Crystal record: WTi3Se8 (P-6m2)

This crystal was modelled from WMo3Se8 (P3m1) by replacing Mo by Ti.

We optimised the atoms and lattice with plane-wave r2SCAN+D3(BJ) in VASP, keeping the symmetry. We then ran the hybrid HSE06+D3(BJ) (VASP) on the result. For comparison we relaxed it with rev-vdW-DF2 (VASP) and vdW-DF2 (VASP).

Computing times, on virtual CPUs of a shared AMD EPYC server
Method | k-points | One run
r2SCAN+D3(BJ) (VASP) | 10×10×1 | not given
r2SCAN+D3(BJ) (GPAW) | 10×10×1 | 2.4 min on 8 CPUs
rev-vdW-DF2 (VASP) | 10×10×1 | not given
vdW-DF2 (VASP) | 10×10×1 | not given
LAK (VASP) | 10×10×1 | not given
HSE06+D3(BJ) (VASP) | 10×10×1 | not given
One run is the wall time to compute the 12-atom cell from scratch, at fixed geometry with those k-points, plus any analysis of its bands, orbitals and charges, which differs between methods. HSE06+D3(BJ) (VASP) takes its exact exchange from every second k-point along each axis.

HSE06+D3(BJ) tends to make a metal's bands too wide and its moments too large, so a GGA is often nearer to measurement. vdW-DF2 is the second nonlocal van der Waals functional, made for molecules. The density of states is a broadened average over interpolated bands, and can be 20% or more from the value at the Fermi level itself.

data_WTi3Se8
_symmetry_space_group_name_H-M 'P-6m2'
_symmetry_Int_Tables_number 187
_cell_length_a 3.428
_cell_length_b 3.428
_cell_length_c 25.645
_cell_angle_alpha 90
_cell_angle_beta 90
_cell_angle_gamma 120
loop_
_atom_site_label
_atom_site_fract_x
_atom_site_fract_y
_atom_site_fract_z
Se1 0.6667 0.3333 0.3132
Se2 0.6667 0.3333 0.1874
Se3 0 0 0.4368
Se4 0 0 0.0629
Ti1 0.6667 0.3333 0
Ti2 0 0 0.2501
W1 0.6667 0.3333 0.5

Property | r2SCAN+D3(BJ) | HSE06+D3(BJ) | rev-vdW-DF2 | vdW-DF2
Formation energy (eV/atom) | −1.015 | n/a | −0.893 | −0.838
Volume per atom (Å³) | 21.75 | n/a | 21.52 | 24.69
Density of states within 0.4 eV of E_F (states/eV per atom) | 0.33 | 0.18 | 0.42 | 0.51

It has no band gap in r2SCAN+D3(BJ), and the states at the Fermi level are mainly Ti d. It has none in HSE06+D3(BJ) either.